Relaxed structures: YRhPt

One point defect at a time was put into YRhPt: Y vacancy; Rh vacancy; Rh-on-Pt antisite. The perfect cell has 36 atoms. Its lattice was held, and the atoms relaxed.

A neutral Y vacancy in YRhPt (Imma), 36-atom cell, relaxed in r2SCAN:
35
Lattice="5.3408 0 7.5809 5.3408 0 -7.5809 2.6704 8.0394 3.7905" pbc="T T T"
Y 5.735 1.34 -4.999
Pt 8.021 2.741 -3.747
Y 5.237 3.978 -2.853
Rh 4.062 1.34 -1.967
Rh 6.687 1.34 -1.928
Rh 9.319 1.34 -1.909
Rh 6.673 6.697 -1.893
Rh 9.333 6.649 -1.849
Y 8.025 4.019 -0.957
Pt 5.411 0.005 -0.029
Pt 10.602 0.006 -0.03
Pt 5.411 2.675 -0.029
Pt 10.602 2.674 -0.03
Pt 5.341 5.343 -0.027
Pt 10.691 7.979 0.044
Y 7.907 6.741 0.938
Y 8.001 1.34 1.072
Rh 6.684 4.034 1.879
Rh 9.344 4.022 1.897
Rh 4.05 4.1 1.938
Rh 12.004 4.07 1.942
Y 4.93 1.34 2.578
Y 10.695 6.7 2.834
Y 5.325 7.184 3.201
Pt 8.003 0.003 3.792
Pt 8.003 2.676 3.792
Pt 2.679 5.392 3.793
Pt 8.011 5.376 3.764
Y 5.445 4.041 4.666
Rh 6.59 1.34 5.605
Rh 6.72 6.62 5.729
Rh 9.355 6.685 5.67
Y 7.996 3.535 6.991
Pt 5.349 5.327 7.583
Y 8.115 6.678 8.457

A neutral Y vacancy in YRhPt (Imma), 36-atom cell, relaxed in PBEsol (doubtful: it relaxed to a cell whose proportions differ from the given one's by over 8%):
35
Lattice="5.3035 0 7.5265 5.3031 0 -7.5262 2.6517 7.983 3.7633" pbc="T T T"
Y 5.648 1.33 -4.937
Pt 7.957 5.348 -3.757
Pt 7.96 2.71 -3.728
Y 5.219 3.955 -2.832
Rh 4.032 1.33 -1.95
Rh 6.641 1.33 -1.902
Rh 9.259 1.33 -1.894
Rh 6.627 6.654 -1.879
Rh 9.271 6.606 -1.843
Y 7.966 3.991 -0.946
Pt 5.359 0.002 -0.022
Pt 10.543 0.005 -0.028
Pt 5.359 2.659 -0.022
Pt 10.543 2.656 -0.028
Pt 5.305 5.314 -0.015
Pt 10.609 5.296 0.006
Pt 10.612 7.934 0.036
Y 7.871 6.689 0.932
Y 7.946 1.33 1.041
Rh 6.635 4.008 1.872
Rh 9.278 3.99 1.884
Rh 11.922 4.038 1.92
Rh 4.015 4.07 1.925
Y 4.944 1.33 2.59
Y 10.618 6.653 2.817
Y 5.291 7.07 3.129
Pt 7.957 5.33 3.748
Pt 7.948 0.006 3.759
Pt 7.948 2.655 3.759
Y 5.388 4.007 4.643
Rh 6.555 1.33 5.568
Rh 9.287 6.636 5.635
Rh 6.667 6.574 5.688
Y 7.943 3.574 6.892
Y 8.04 6.637 8.406

A neutral Rh vacancy in YRhPt (Imma), 36-atom cell, relaxed in r2SCAN:
{"group": "C2/m", "cell": {"a": 9.273, "b": 16.079, "c": 9.273, "beta": 109.67}, "sites": [["Pt", "4e", 0.25, 0.25, 0], ["Pt", "4f", 0.25, 0.25, 0.5], ["Pt", "8j", 0.2425, 0.082, 0.999], ["Pt", "8j", 0.2484, 0.0832, 0.499], ["Rh", "2d", 0, 0.5, 0.5], ["Rh", "4g", 0, 0.3354, 0], ["Rh", "4h", 0, 0.1669, 0.5], ["Rh", "4i", 0.2494, 0.5, 0.7528], ["Rh", "8j", 0.2489, 0.1662, 0.7496], ["Y", "4i", 0.0605, 0, 0.6871], ["Y", "4i", 0.0666, 0.5, 0.1906], ["Y", "8j", 0.0615, 0.333, 0.6874], ["Y", "8j", 0.0635, 0.1681, 0.1887]]}

A neutral Rh vacancy in YRhPt (Imma), 36-atom cell, relaxed in PBEsol (doubtful: it relaxed to a cell whose proportions differ from the given one's by over 8%):
{"group": "C2/m", "cell": {"a": 9.207, "b": 15.966, "c": 9.207, "beta": 109.66}, "sites": [["Pt", "4e", 0.25, 0.25, 0], ["Pt", "4f", 0.25, 0.25, 0.5], ["Pt", "8j", 0.2428, 0.0821, 0.9991], ["Pt", "8j", 0.2486, 0.0832, 0.4992], ["Rh", "2d", 0, 0.5, 0.5], ["Rh", "4g", 0, 0.3356, 0], ["Rh", "4h", 0, 0.1668, 0.5], ["Rh", "4i", 0.2496, 0.5, 0.7526], ["Rh", "8j", 0.249, 0.1663, 0.7497], ["Y", "4i", 0.0611, 0, 0.6871], ["Y", "4i", 0.0657, 0.5, 0.1902], ["Y", "8j", 0.0615, 0.333, 0.6874], ["Y", "8j", 0.0638, 0.168, 0.1887]]}

A neutral Rh-on-Pt antisite in YRhPt (Imma), 36-atom cell, relaxed in r2SCAN:
36
Lattice="5.3408 0 7.5809 5.3408 0 -7.5809 2.6704 8.0394 3.7905" pbc="T T T"
Y 5.34 1.336 -4.737
Pt 2.666 0.001 -3.785
Pt 8.007 5.36 -3.788
Y 5.34 4.015 -2.854
Rh 4.004 1.339 -1.895
Rh 6.679 1.335 -1.894
Rh 9.352 1.356 -1.881
Rh 6.674 6.703 -1.897
Y 8.014 4.011 -0.939
Pt 5.339 0 0.001
Pt 10.683 0.02 0.006
Pt 5.341 2.68 0
Pt 5.343 5.36 -0.001
Y 2.668 1.349 0.939
Y 8.013 1.343 0.941
Y 8.014 6.693 0.938
Rh 4.003 4.025 1.894
Rh 6.678 4.02 1.895
Rh 9.352 3.999 1.881
Y 5.342 1.344 2.854
Y 5.338 6.706 2.853
Y 10.684 6.701 2.851
Pt 2.675 0 3.788
Pt 2.67 2.68 3.79
Pt 8.011 2.68 3.79
Pt 8.015 5.359 3.785
Y 5.341 4.024 4.737
Rh 6.67 1.361 5.7
Rh 4.006 6.7 5.686
Rh 6.678 6.696 5.687
Rh 9.346 6.7 5.686
Y 8.009 4.017 6.64
Rh 5.341 2.68 7.581
Pt 5.34 5.34 7.575
Y 8.009 6.698 8.52
Rh 6.671 4.004 9.462

A neutral Rh-on-Pt antisite in YRhPt (Imma), 36-atom cell, relaxed in PBEsol (doubtful: it relaxed to a cell whose proportions differ from the given one's by over 8%):
36
Lattice="5.3035 0 7.5265 5.3031 0 -7.5262 2.6517 7.983 3.7633" pbc="T T T"
Y 5.302 1.327 -4.704
Pt 7.951 5.322 -3.76
Y 5.302 3.987 -2.832
Rh 3.976 1.33 -1.881
Rh 6.632 1.326 -1.88
Rh 9.286 1.345 -1.868
Rh 6.627 6.657 -1.883
Y 7.958 3.984 -0.933
Pt 5.301 -0.001 0.001
Pt 10.608 0.019 0.005
Pt 5.303 2.661 0
Pt 5.305 5.323 -0.001
Y 2.649 1.338 0.933
Y 7.958 1.333 0.935
Y 7.958 6.647 0.932
Rh 3.975 3.996 1.88
Rh 6.631 3.992 1.881
Rh 9.286 3.972 1.868
Y 5.304 1.335 2.832
Y 5.301 6.658 2.832
Y 10.609 6.654 2.83
Pt 2.656 0 3.76
Pt 7.951 0.001 3.768
Pt 2.652 2.661 3.763
Pt 7.955 2.661 3.763
Pt 7.959 5.321 3.759
Y 5.304 3.995 4.704
Rh 6.631 6.648 5.646
Rh 3.978 6.652 5.645
Rh 9.281 6.652 5.645
Rh 6.624 1.35 5.658
Y 7.952 3.989 6.592
Rh 5.303 2.661 7.526
Pt 5.302 5.303 7.522
Y 7.953 6.651 8.46
Rh 6.624 3.977 9.395
